Trigonal Ge2Mn2O5 from first principles

Ge2Mn2O5 was modelled from Ge2V2O5 (P-3m1; itself made from Ge2Sb2Te5 by substitution) by replacing V by Mn.

Method
We optimised the atoms and lattice with plane-wave rev-vdW-DF2 in VASP, keeping the symmetry.

Computing times, on virtual CPUs of a shared server
Method | k-points | One run
rev-vdW-DF2 (VASP) | 13×13×2 | 2.9 min on 16 CPUs
One run is the wall time to compute the 9-atom cell from scratch, at fixed geometry with those k-points, plus any analysis of its bands, orbitals and charges, which differs between methods.

A machine-learned potential finds that this structure, once disturbed, distorts and gains at least 104 meV per atom. The density of states is a broadened average over interpolated bands, and can be 20% or more from the value at the Fermi level itself. rev-vdW-DF2 often misses the gap of magnetic compounds like this one. The formation energy's elemental references include antiferromagnetic fcc Mn. The spins were started parallel, and another order may lie lower.

Structure
The crystal is trigonal (P-3m1). Its primitive cell in POSCAR format:
Ge2Mn2O5
1.0
2.869 0 0
-1.4345 2.4846 0
0 0 14.8094
O Mn Ge
5 2 2
Direct
0 0 0
0.6667 0.3333 0.7173
0.3333 0.6667 0.2827
0.3333 0.6667 0.5862
0.6667 0.3333 0.4138
0 0 0.6495
0 0 0.3505
0.3333 0.6667 0.893
0.6667 0.3333 0.107

Properties
Formation energy (eV/atom): rev-vdW-DF2 gives −1.330
Spin moment per atom (μB): rev-vdW-DF2 gives 0.63
Volume per atom (Å³): rev-vdW-DF2 gives 11.73
Density of states at E_F (states/eV per atom): rev-vdW-DF2 gives 0.46

It has no band gap in rev-vdW-DF2, and the states at the Fermi level are mainly Mn d. Local-orbital vdW-DF in the program SIESTA disagrees on the volume per atom, giving 12.72 Å³.